Pt2NiCuAl2 (R3m)

The starting structure is that of PtAl2 (Fm-3m), with 1/4 of the Al replaced by Cu and 1/4 of the Al replaced by Ni in one ordered arrangement.

How was it computed?
The geometry is from r2SCAN (our DFT code, 500 eV cutoff) under symmetry constraints. Values from the hybrid HSE06 (our DFT code) and PBEsol (our DFT code) follow a separate relaxation.

Computing times, on virtual CPUs of a shared AMD EPYC server
Method | k-points | One run
r2SCAN (our DFT code) | 10×10×10 | 86 s on 1 CPU
PBEsol (our DFT code) | 10×10×10 | 57 s on 1 CPU
r2SCAN+rVV10 (our DFT code) | 10×10×10 | 52 s on 1 CPU
rMS-RPBEl (VASP) | 10×10×10 | not given
HSE06 (our DFT code) | 8×8×8 | 2.5 min on 6 CPUs
PBEsol+DMFT (w2dynamics) | 10×10×10 | not given
One run is the wall time to compute the 6-atom cell from scratch, at fixed geometry with those k-points, plus any analysis of its bands, orbitals and charges, which differs between methods. DMFT's k-points and times are for primitive cells, which can have fewer atoms, and one run covers its bands and all the iterations of its loop.

The properties listed below are for a state with no moment on Ni. HSE06 tends to make a metal's bands too wide and its moments too large, so a GGA is often nearer to measurement. The density of states is a broadened average over interpolated bands, and can be 20% or more from the value at the Fermi level itself.

What does the calculation predict?
Formation energy (eV/atom): r2SCAN gives −0.441, HSE06 gives −0.451, PBEsol gives −0.355
Volume per atom (Å³): r2SCAN gives 16.10, HSE06 gives 16.19, PBEsol gives 15.97
Bulk modulus (GPa): PBEsol gives 149
Density of states at E_F (states/eV per atom): r2SCAN gives 0.47, HSE06 gives 0.30, PBEsol gives 0.52
Shear modulus (GPa): PBEsol gives 6
Debye temperature from elasticity (K): PBEsol gives 102

It has no band gap in r2SCAN. It has none in HSE06 either. The machine-learned potential PET-OMat-S disagrees on the Debye temperature from elasticity, giving 139 K. The force field EAM has no result, as its cell changes shape by over a third as it relaxes. Dynamical mean-field theory (PBEsol+DMFT in w2dynamics; U = 8.5 eV and J = 0.93 eV on Ni d) describes the paramagnet at 600 K. Such results depend on U and J. The paramagnet is a Fermi liquid. It has a mass enhancement of 1.6 and no large unscreened d moment.

What is known of its stability?
At 0 K, r2SCAN finds no imaginary vibration at the zone centre.

Where are the atoms?
The crystal is trigonal (R3m). Its primitive cell in POSCAR format:
Pt2NiCuAl2
1.0
-3.4875 -2.0135 0
3.4875 -2.0135 0
1.1625 2.0135 6.8764
Al Ni Cu Pt
2 1 1 2
Direct
0.752 0.376 0.128
0.2511 0.1256 0.3767
0.7623 0.8812 0.6435
0.2356 0.6178 0.8534
0.0045 0.0022 0.0067
0.9945 0.4972 0.4917